Relaxed structures: K2BaTa2O7

Hydrostatic pressure was applied to K2BaTa2O7. The atoms and the lattice relaxed at each pressure.

K2BaTa2O7 (I4/mmm), relaxed in r2SCAN+SOC:
{"group": "I4/mmm", "cell": {"a": 4.01, "c": 21.955}, "sites": [["Ba", "2a", 0, 0, 0], ["K", "4e", 0, 0, 0.1932], ["O", "2b", 0, 0, 0.5], ["O", "4e", 0, 0, 0.3171], ["O", "8g", 0, 0.5, 0.0916], ["Ta", "4e", 0, 0, 0.401]]}

K2BaTa2O7 (I4/mmm), at 4 GPa, relaxed in HSE06:
{"group": "I4/mmm", "cell": {"a": 3.977, "c": 21.591}, "sites": [["Ba", "2a", 0, 0, 0], ["K", "4e", 0, 0, 0.1941], ["O", "2b", 0, 0, 0.5], ["O", "4e", 0, 0, 0.3155], ["O", "8g", 0, 0.5, 0.092], ["Ta", "4e", 0, 0, 0.4003]]}

K2BaTa2O7 (I4/mmm), at 4 GPa, relaxed in PBEsol:
{"group": "I4/mmm", "cell": {"a": 3.97, "c": 21.429}, "sites": [["Ba", "2a", 0, 0, 0], ["K", "4e", 0, 0, 0.1935], ["O", "2b", 0, 0, 0.5], ["O", "4e", 0, 0, 0.314], ["O", "8g", 0, 0.5, 0.0921], ["Ta", "4e", 0, 0, 0.4]]}

K2BaTa2O7 (I4/mmm), at 4 GPa, relaxed in r2SCAN:
{"group": "I4/mmm", "cell": {"a": 3.981, "c": 21.554}, "sites": [["Ba", "2a", 0, 0, 0], ["K", "4e", 0, 0, 0.1937], ["O", "2b", 0, 0, 0.5], ["O", "4e", 0, 0, 0.3145], ["O", "8g", 0, 0.5, 0.0926], ["Ta", "4e", 0, 0, 0.3997]]}

K2BaTa2O7 (I4/mmm), at 4 GPa, relaxed in r2SCAN+SOC:
{"group": "I4/mmm", "cell": {"a": 3.98, "c": 21.551}, "sites": [["Ba", "2a", 0, 0, 0], ["K", "4e", 0, 0, 0.1937], ["O", "2b", 0, 0, 0.5], ["O", "4e", 0, 0, 0.3146], ["O", "8g", 0, 0.5, 0.0926], ["Ta", "4e", 0, 0, 0.3997]]}

K2BaTa2O7 (I4/mmm), at 8 GPa, relaxed in HSE06:
{"group": "I4/mmm", "cell": {"a": 3.95, "c": 21.273}, "sites": [["Ba", "2a", 0, 0, 0], ["K", "4e", 0, 0, 0.1941], ["O", "2b", 0, 0, 0.5], ["O", "4e", 0, 0, 0.3135], ["O", "8g", 0, 0.5, 0.0926], ["Ta", "4e", 0, 0, 0.3994]]}

K2BaTa2O7 (I4/mmm), at 8 GPa, relaxed in PBEsol:
{"group": "I4/mmm", "cell": {"a": 3.943, "c": 21.116}, "sites": [["Ba", "2a", 0, 0, 0], ["K", "4e", 0, 0, 0.1933], ["O", "2b", 0, 0, 0.5], ["O", "4e", 0, 0, 0.3121], ["O", "8g", 0, 0.5, 0.0928], ["Ta", "4e", 0, 0, 0.3991]]}

K2BaTa2O7 (I4/mmm), at 8 GPa, relaxed in r2SCAN:
{"group": "I4/mmm", "cell": {"a": 3.954, "c": 21.248}, "sites": [["Ba", "2a", 0, 0, 0], ["K", "4e", 0, 0, 0.1936], ["O", "2b", 0, 0, 0.5], ["O", "4e", 0, 0, 0.3127], ["O", "8g", 0, 0.5, 0.0932], ["Ta", "4e", 0, 0, 0.3989]]}

K2BaTa2O7 (I4/mmm), at 8 GPa, relaxed in r2SCAN+SOC:
{"group": "I4/mmm", "cell": {"a": 3.953, "c": 21.245}, "sites": [["Ba", "2a", 0, 0, 0], ["K", "4e", 0, 0, 0.1936], ["O", "2b", 0, 0, 0.5], ["O", "4e", 0, 0, 0.3127], ["O", "8g", 0, 0.5, 0.0932], ["Ta", "4e", 0, 0, 0.3989]]}

K2BaTa2O7 (I4/mmm), at 16 GPa, relaxed in HSE06:
{"group": "I4/mmm", "cell": {"a": 3.903, "c": 20.786}, "sites": [["Ba", "2a", 0, 0, 0], ["K", "4e", 0, 0, 0.1934], ["O", "2b", 0, 0, 0.5], ["O", "4e", 0, 0, 0.3106], ["O", "8g", 0, 0.5, 0.0935], ["Ta", "4e", 0, 0, 0.398]]}

K2BaTa2O7 (I4/mmm), at 16 GPa, relaxed in PBEsol:
{"group": "I4/mmm", "cell": {"a": 3.895, "c": 20.635}, "sites": [["Ba", "2a", 0, 0, 0], ["K", "4e", 0, 0, 0.1925], ["O", "2b", 0, 0, 0.5], ["O", "4e", 0, 0, 0.3092], ["O", "8g", 0, 0.5, 0.0935], ["Ta", "4e", 0, 0, 0.3977]]}

K2BaTa2O7 (I4/mmm), at 16 GPa, relaxed in r2SCAN:
{"group": "I4/mmm", "cell": {"a": 3.907, "c": 20.776}, "sites": [["Ba", "2a", 0, 0, 0], ["K", "4e", 0, 0, 0.1929], ["O", "2b", 0, 0, 0.5], ["O", "4e", 0, 0, 0.3099], ["O", "8g", 0, 0.5, 0.094], ["Ta", "4e", 0, 0, 0.3976]]}

K2BaTa2O7 (I4/mmm), at 16 GPa, relaxed in r2SCAN+SOC:
{"group": "I4/mmm", "cell": {"a": 3.906, "c": 20.773}, "sites": [["Ba", "2a", 0, 0, 0], ["K", "4e", 0, 0, 0.1929], ["O", "2b", 0, 0, 0.5], ["O", "4e", 0, 0, 0.3099], ["O", "8g", 0, 0.5, 0.094], ["Ta", "4e", 0, 0, 0.3976]]}
